Computed properties of WSi3O8 (Pmm2)

WSi3O8 was derived from SiO2 (P42/mnm) by replacing 25% of the Si by Sn in an ordered pattern, then rearranging the Sn and Si atoms into a pattern of space group Pmm2, then replacing Sn by W.

How was it computed?
We optimised the atoms and lattice with plane-wave PBE, keeping the symmetry. For comparison we relaxed it with the machine-learned potential MACE-MPA-0.

Computing times, on virtual CPUs of a shared Intel Xeon (Granite Rapids) server
Method | k-points | One run
PBE | 6×5×5 | 3.8 min on 1 CPU
r2SCAN | 6×5×5 | 3.8 min on 1 CPU
MACE-MPA-0 | n/a | under 1 s on 1 CPU
One run is the wall time to compute the 24-atom cell from scratch, at fixed geometry with those k-points, plus any analysis of its bands, orbitals and charges, which differs between methods.

The density of states is a broadened average over interpolated bands, and can be 20% or more from the value at the Fermi level itself.

Where are the atoms?
data_WSi3O8
_symmetry_space_group_name_H-M 'Pmm2'
_symmetry_Int_Tables_number 25
_cell_length_a 6.069
_cell_length_b 6.149
_cell_length_c 5.735
_cell_angle_alpha 90
_cell_angle_beta 90
_cell_angle_gamma 90
loop_
_atom_site_label
_atom_site_fract_x
_atom_site_fract_y
_atom_site_fract_z
O1 0.1987 0.5 0.527
O2 0.3124 0 0.07
O3 0.2987 0 0.5086
O4 0.192 0.5 0.0241
O5 0 0.2075 0.2918
O6 0.5 0.3172 0.7825
O7 0 0.2035 0.7443
O8 0.5 0.3109 0.2814
W1 0.5 0 0.7863
Si1 0 0.5 0.2789
Si2 0 0.5 0.7659
Si3 0.5 0 0.2956
W2 0 0 0.0143
Si4 0.5 0.5 0.5225
Si5 0 0 0.5099
Si6 0.5 0.5 0.0369

What does the calculation predict?
Property | Method and value
Formation energy (eV/atom) | PBE gives −2.222
Volume per atom (Å³) | PBE gives 8.92, MACE-MPA-0 gives 9.16
Bulk modulus (GPa) | MACE-MPA-0 gives 253
Density of states within 0.4 eV of E_F (states/eV per atom) | PBE gives 0.22

It has no band gap in PBE, and the states at the Fermi level are mainly W d.

What is known of its stability?
At 0 K, MACE-MPA-0 finds no imaginary vibration at the zone centre.